Ge3Sn3N8 (P-6)

Ge3Sn3N8 was derived from Ge3Si3N8 (P3; itself made from Si3N4 by substitution) by replacing Si by Sn.

PBE: plane-wave DFT (our DFT code), gave the structure
HSE06: hybrid DFT (our DFT code), at the PBE geometry
PET-OMat-S+D3(BJ): machine-learned potential, relaxed for itself

Computing times, on virtual CPUs of a shared Intel Xeon (Granite Rapids) server
Method | k-points | One run
PBE (our DFT code) | 4×4×8 | 85 s on 1 CPU
r2SCAN (our DFT code) | 4×4×8 | 63 s on 1 CPU
HSE06 (our DFT code) | 2×2×5 | 4.1 min on 1 CPU
PET-OMat-S+D3(BJ) | n/a | under 1 s on 1 CPU
One run is the wall time to compute the 14-atom cell from scratch, at fixed geometry with those k-points, plus any analysis of its bands, orbitals and charges, which differs between methods.

Property | PBE | HSE06 | PET-OMat-S+D3(BJ)
Band gap (eV) | 0.55 | 1.80 | n/a
Formation energy (eV/atom) | 0.220 | n/a | 0.014
Volume per atom (Å³) | 14.71 | n/a | 14.21
Bulk modulus (GPa) | 101 | n/a | 82
Harmonic-mean electron mass (m_e) | 0.147 | n/a | n/a
Shear modulus (GPa) | 52 | n/a | 51

In PBE the gap is direct; the valence edge is mainly N p; the conduction edge is mainly N s, Sn s and Ge s. Local-orbital LDA in the program CP2K disagrees on the formation energy, giving −0.194 eV/atom.

At 0 K, PBE finds it unstable, with imaginary vibration at the zone centre (down to 74i cm⁻¹). In PBE it is unstable against its elements.

The crystal is hexagonal (P-6). Its primitive cell in extended XYZ format, in Å:
14
Lattice="8.5155 0 0 -4.2577 7.3746 0 0 0 3.2802" pbc="T T T"
N -1.246 2.677 1.068
N 1.792 7.373 2.708
N 2.563 4.958 1.068
N -3.023 5.24 2.708
N -1.317 7.115 1.068
N 1.232 2.136 2.708
N 0 4.916 2.708
N 4.258 2.458 1.068
Sn 5.826 1.155 1.068
Sn 4.602 4.468 1.068
Sn 2.345 1.751 1.068
Ge 1.758 5.52 2.708
Ge -1.402 6.137 2.708
Ge -0.356 3.092 2.708